Computed properties of NbCuNi (Pma2)

This crystal was derived from NbCo2 (Fd-3m) by replacing Co by Cu, then making a 2 + 2 superlattice of Cu and Ni (110) planes.

PBEsol: plane-wave DFT (our DFT code), gave the structure
HSE06: hybrid DFT (our DFT code), at the PBEsol geometry
SevenNet-l3i5: machine-learned potential, relaxed for itself

Computing times, on virtual CPUs of a shared AMD EPYC server
Method | k-points | One run
PBEsol (our DFT code) | 6×6×5 | 94 s on 1 CPU
r2SCAN (VASP) | 6×6×5 | not given
TM (VASP) | 6×6×5 | not given
HSE06 (our DFT code) | 6×6×5 | 2.2 min on 8 CPUs
SevenNet-l3i5 | n/a | under 1 s on 1 CPU
One run is the wall time to compute the 12-atom cell from scratch, at fixed geometry with those k-points, plus any analysis of its bands, orbitals and charges, which differs between methods.

The properties listed below are for a state with no moment on Ni. HSE06 tends to make a metal's bands too wide and its moments too large, so a GGA is often nearer to measurement. The density of states is a broadened average over interpolated bands, and can be 20% or more from the value at the Fermi level itself.

The crystal is orthorhombic (Pma2). Its primitive cell in POSCAR format:
NbCuNi
1.0
0 0 4.793
4.7926 0 0
0 6.751 0
Ni Cu Nb
4 4 4
Direct
0.2549 0 0.8754
0.5009 0.75 0.625
0.2549 0.5 0.3746
0.5009 0.25 0.625
0.7505 0.5 0.3744
0.9984 0.25 0.125
0.7505 0 0.8756
0.9984 0.75 0.125
0.0066 0.5 0.7392
0.4887 0 0.2601
0.0066 0 0.5108
0.4887 0.5 0.9899

At 0 K, SevenNet-l3i5 finds no imaginary vibration in a supercell of 48 atoms.

Property | Method and value
Formation energy (eV/atom) | PBEsol gives −0.053, SevenNet-l3i5 gives −0.067
Volume per atom (Å³) | PBEsol gives 12.92, SevenNet-l3i5 gives 13.53
Bulk modulus (GPa) | SevenNet-l3i5 gives 163
Density of states within 0.4 eV of E_F (states/eV per atom) | PBEsol gives 1.31, HSE06 gives 0.96

It has no band gap in PBEsol, and the states at the Fermi level are mainly Nb d and Ni d. It has none in HSE06 either.